Relaxed structures: In2Te3

A uniaxial stress strained In2Te3 along [001]. Positive strain is tensile. The atoms and the rest of the lattice relaxed, so that the only stress is the imposed one.

In2Te3 (Imm2), relaxed in PBE:
{"group": "Imm2", "cell": {"a": 4.465, "b": 13.413, "c": 6.387}, "sites": [["In", "4d", 0, 0.1604, 0.7606], ["Te", "2a", 0, 0, 0.0333], ["Te", "4d", 0, 0.3488, 0.9727]]}

In2Te3 (Imm2), +1% uniaxial strain along [001], relaxed in PBE:
{"group": "Imm2", "cell": {"a": 4.456, "b": 13.38, "c": 6.451}, "sites": [["In", "4d", 0, 0.3393, 0.7603], ["Te", "2b", 0, 0.5, 0.0305], ["Te", "4d", 0, 0.1513, 0.9743]]}

In2Te3 (Imm2), +2% uniaxial strain along [001], relaxed in PBE:
{"group": "Imm2", "cell": {"a": 4.449, "b": 13.35, "c": 6.514}, "sites": [["In", "4d", 0, 0.339, 0.7601], ["Te", "2b", 0, 0.5, 0.0276], ["Te", "4d", 0, 0.1515, 0.976]]}

In2Te3 (Imm2), +3% uniaxial strain along [001], relaxed in PBE:
{"group": "Imm2", "cell": {"a": 4.442, "b": 13.322, "c": 6.578}, "sites": [["In", "4d", 0, 0.3386, 0.2402], ["Te", "2b", 0, 0.5, 0.9753], ["Te", "4d", 0, 0.1518, 0.0223]]}

In2Te3 (Imm2), +3% uniaxial strain along [001], other dimensions held, relaxed in PBE:
{"group": "Imm2", "cell": {"a": 4.465, "b": 13.413, "c": 6.578}, "sites": [["In", "4d", 0, 0.1613, 0.2402], ["Te", "2a", 0, 0, 0.9774], ["Te", "4d", 0, 0.3469, 0.0212]]}
